Computed properties of Hf2TaSe6 (R-3)

This crystal was built from Zr2TaSe6 (R-3; itself made from ZrSe2 by substitution) by replacing Zr by Hf.

VASP relaxed the cell in r2SCAN+D3(BJ), with PBE PAW potentials (Se, Hf_pv, Ta_pv), a 450 eV cutoff, Gaussian smearing of 0.1 eV. That geometry also served for the hybrid HSE06+D3(BJ) (VASP). A copy was also relaxed with rev-vdW-DF2 (VASP).

Computing times, on virtual CPUs of a shared Intel Xeon server
Method | k-points | One run
r2SCAN+D3(BJ) (VASP) | 6×6×6 | 5.3 min on 2 CPUs
rev-vdW-DF2 (VASP) | 6×6×6 | 3.4 min on 4 CPUs
r2SCAN+rVV10 (VASP) | 6×6×6 | 6.5 min on 2 CPUs
MS-B86bl (VASP) | 6×6×6 | 7.5 min on 1 CPU
HSE06+D3(BJ) (VASP) | 6×6×6 | 25 min on 16 CPUs
One run is the wall time to compute the 9-atom cell from scratch, at fixed geometry with those k-points, plus any analysis of its bands, orbitals and charges, which differs between methods. HSE06+D3(BJ) (VASP) takes its exact exchange from every second k-point along each axis.

HSE06+D3(BJ) tends to make a metal's bands too wide and its moments too large, so a GGA is often nearer to measurement. The density of states is a broadened average over interpolated bands, and can be 20% or more from the value at the Fermi level itself. The k-mesh alone can make changes of about 3% in the density of states, so its trend here is hardly resolved.

data_Hf2TaSe6
_symmetry_space_group_name_H-M 'R-3'
_symmetry_Int_Tables_number 148
_cell_length_a 6.318
_cell_length_b 6.318
_cell_length_c 18.64
_cell_angle_alpha 90
_cell_angle_beta 90
_cell_angle_gamma 120
loop_
_atom_site_label
_atom_site_fract_x
_atom_site_fract_y
_atom_site_fract_z
Se1 0.0065 0.3396 0.0815
Hf1 0 0 0.1667
Ta1 0 0 0.5

Property | Method and value
Formation energy (eV/atom) | r2SCAN+D3(BJ) gives −1.310, rev-vdW-DF2 gives −1.136
Volume per atom (Å³) | r2SCAN+D3(BJ) gives 23.86, rev-vdW-DF2 gives 23.58
Density of states within 0.4 eV of E_F (states/eV per atom) | r2SCAN+D3(BJ) gives 0.38, HSE06+D3(BJ) gives 0.32, rev-vdW-DF2 gives 0.38

It has no band gap in r2SCAN+D3(BJ), and the states at the Fermi level are mainly Ta d and Hf d. It has none in HSE06+D3(BJ) either.